Relaxed structures: CoSn2

In CoSn2, one Sn atom in 16 was replaced by Al or Bi. All runs used one cell of 24 atoms, in which the atoms and the lattice relaxed.

Al substituting for Sn in CoSn2 (I4/mcm), 1 in 16, relaxed in PBEsol:
{"group": "Imm2", "cell": {"a": 8.858, "b": 10.725, "c": 8.828}, "sites": [["Al", "2b", 0, 0.5, 0.8242], ["Co", "8e", 0.2479, 0.3762, 0.751], ["Co", "8e", 0.25, 0.3748, 0.2513], ["Sn", "2a", 0, 0, 0.1661], ["Sn", "2a", 0, 0, 0.8319], ["Sn", "2b", 0, 0.5, 0.1549], ["Sn", "4c", 0.1652, 0.5, 0.5012], ["Sn", "4c", 0.169, 0, 0.4987], ["Sn", "4d", 0, 0.2511, 0.3353], ["Sn", "4d", 0, 0.2553, 0.6707], ["Sn", "8e", 0.1656, 0.2516, 0.0004]]}

Bi substituting for Sn in CoSn2 (I4/mcm), 1 in 16, relaxed in PBEsol:
{"group": "Imm2", "cell": {"a": 8.896, "b": 10.895, "c": 8.892}, "sites": [["Bi", "2b", 0, 0.5, 0.8374], ["Co", "8e", 0.246, 0.1264, 0.2486], ["Co", "8e", 0.2498, 0.3753, 0.2495], ["Sn", "2a", 0, 0, 0.1656], ["Sn", "2a", 0, 0, 0.834], ["Sn", "2b", 0, 0.5, 0.1772], ["Sn", "4c", 0.165, 0, 0.5006], ["Sn", "4c", 0.1682, 0.5, 0.5002], ["Sn", "4d", 0, 0.247, 0.6644], ["Sn", "4d", 0, 0.2491, 0.333], ["Sn", "8e", 0.1667, 0.2496, 0.9991]]}
